Computed properties of Bi3GaS3Te2Se (Pm)

Bi3GaS3Te2Se was modelled from Bi3SbS3Te3 (Pm; itself made from Bi2Te3 by substitution) by replacing Sb by Ga, then replacing 33.3% of the Te by Se in an ordered pattern.

How was it computed?
We optimised the atoms and lattice with plane-wave r2SCAN+rVV10 in VASP, keeping the symmetry. We then ran the hybrid HSE06 (VASP) on the result. For comparison we relaxed it with rev-vdW-DF2 (Quantum ESPRESSO).

Computing times, on virtual CPUs of a shared AMD EPYC server
Method | k-points | One run
r2SCAN+rVV10 (VASP) | 4×7×3 | not given
rev-vdW-DF2 (Quantum ESPRESSO) | 4×7×3 | 7.7 min on 8 CPUs
LAK (VASP) | 4×7×3 | not given
r2SCAN50 (VASP) | 2×4×2 | not given
HSE06 (VASP) | 2×4×2 | not given
One run is the wall time to compute the 10-atom cell from scratch, at fixed geometry with those k-points, plus any analysis of its bands, orbitals and charges, which differs between methods.

Spin-orbit coupling is left out of the properties listed below, though the crystal holds Bi and Te. The formation energy's elemental references include the S8 molecule.

What does the calculation predict?
Property | r2SCAN+rVV10 | HSE06 | rev-vdW-DF2
Band gap (eV) | 0.98 | 1.31 | 0.65
Formation energy (eV/atom) | −0.407 | n/a | −0.370
Volume per atom (Å³) | 28.73 | n/a | 28.63

r2SCAN50 typically makes a semiconductor's gap 2.2 eV too wide. The hybrid r2SCAN50 in the program VASP disagrees on the band gap, giving 3.11 eV.

Where are the atoms?
data_Bi3GaS3Te2Se
_symmetry_space_group_name_H-M 'Pm'
_symmetry_Int_Tables_number 6
_cell_length_a 7.015
_cell_length_b 4.079
_cell_length_c 10.445
_cell_angle_alpha 90
_cell_angle_beta 106
_cell_angle_gamma 90
loop_
_atom_site_label
_atom_site_fract_x
_atom_site_fract_y
_atom_site_fract_z
S1 0.0782 0 0.0471
S2 0.281 0.5 0.3431
S3 0.5313 0.5 0.9765
Ga1 0.3412 0 0.24
Se1 0.7062 0 0.3075
Te1 0.2199 0 0.6454
Te2 0.725 0.5 0.6239
Bi1 0.6298 0 0.8135
Bi2 0.1241 0.5 0.828
Bi3 0.8632 0.5 0.1751